Relaxed structures: Mg6S5Se

One point defect at a time was put into Mg6S5Se: S vacancy (site 2 of 5); S interstitial; Mg interstitial. The perfect cell has 36 atoms. Its lattice was held, and the atoms relaxed.

A neutral S vacancy (site 2 of 5) in Mg6S5Se (P3m1), 36-atom cell, relaxed in PBEsol (VASP):
{"group": "P31m", "cell": {"a": 6.985, "c": 19.687}, "sites": [["Mg", "1a", 0, 0, 0.3268], ["Mg", "1a", 0, 0, 0.6574], ["Mg", "2b", "1/3", "2/3", 0.3317], ["Mg", "2b", "1/3", "2/3", 0.6694], ["Mg", "3c", 0, 0.3093, 0.5115], ["Mg", "3c", 0, 0.3334, 0.9975], ["Mg", "3c", 0, 0.6648, 0.1638], ["Mg", "3c", 0, 0.6694, 0.8323], ["S", "1a", 0, 0, 0.2026], ["S", "2b", "1/3", "2/3", 0.2061], ["S", "2b", "1/3", "2/3", 0.5452], ["S", "3c", 0, 0.3351, 0.8728], ["S", "3c", 0, 0.6664, 0.0387], ["S", "3c", 0, 0.6723, 0.7071], ["Se", "3c", 0, 0.3285, 0.3802]]}

A neutral S interstitial in Mg6S5Se (P3m1), 36-atom cell, relaxed in PBEsol (VASP):
37
Lattice="-6.0495 -3.4927 0 0 6.9854 0 0 0 -19.6867" pbc="T T T"
Mg -4.004 0.01 -19.63
Mg -6.016 3.504 -19.613
Mg -1.99 3.506 -19.629
S -4.091 -0.031 -17.205
S -0.053 -0.015 -17.204
S -2.088 3.482 -17.203
Mg -2.065 -1.175 -16.481
Mg -4.102 2.295 -16.496
Mg -0.077 2.312 -16.5
S -0.193 2.226 -14.072
S -4.25 2.261 -14.069
S -2.131 -1.195 -14.048
Mg -4.166 -2.373 -13.424
Mg -2.252 1.136 -13.286
Mg -0.178 4.519 -13.281
S -4.193 -2.362 -11.016
S -2.378 1.102 -10.851
S -0.292 4.445 -10.848
Mg -0.335 -0.143 -10.552
Mg -4.325 -0.136 -9.934
Mg -2.344 3.383 -9.915
Se -5.154 3.957 -8.502
Se -3.785 0.102 -7.372
Se -1.758 3.581 -7.36
S -5.894 3.513 -6.384
Mg -5.799 1.106 -6.26
Mg -1.883 1.32 -6.28
Mg -3.755 4.768 -6.296
S -5.917 1.157 -3.824
S -1.925 1.231 -3.839
S -3.847 4.734 -3.84
Mg -5.916 -1.163 -3.1
Mg -3.931 2.396 -3.108
Mg -1.858 5.882 -3.094
S -6.018 -1.159 -0.67
S -4.005 2.344 -0.676
S -1.974 5.84 -0.667

A neutral Mg interstitial in Mg6S5Se (P3m1), 36-atom cell, relaxed in PBEsol (VASP):
{"group": "P31m", "cell": {"a": 6.985, "c": 19.687}, "sites": [["Mg", "1a", 0, 0, 0.1569], ["Mg", "1a", 0, 0, 0.4249], ["Mg", "1a", 0, 0, 0.8332], ["Mg", "2b", "1/3", "2/3", 0.1564], ["Mg", "2b", "1/3", "2/3", 0.8408], ["Mg", "3c", 0, 0.3367, 0.316], ["Mg", "3c", 0, 0.3424, 0.6784], ["Mg", "3c", 0, 0.6684, 0.9965], ["Mg", "3c", 0, 0.7044, 0.5245], ["S", "1a", 0, 0, 0.0351], ["S", "1a", 0, 0, 0.7094], ["S", "2b", "1/3", "2/3", 0.0339], ["S", "2b", "1/3", "2/3", 0.719], ["S", "3c", 0, 0.3332, 0.1941], ["S", "3c", 0, 0.3692, 0.5564], ["S", "3c", 0, 0.6707, 0.8747], ["Se", "3c", 0, 0.6641, 0.37]]}
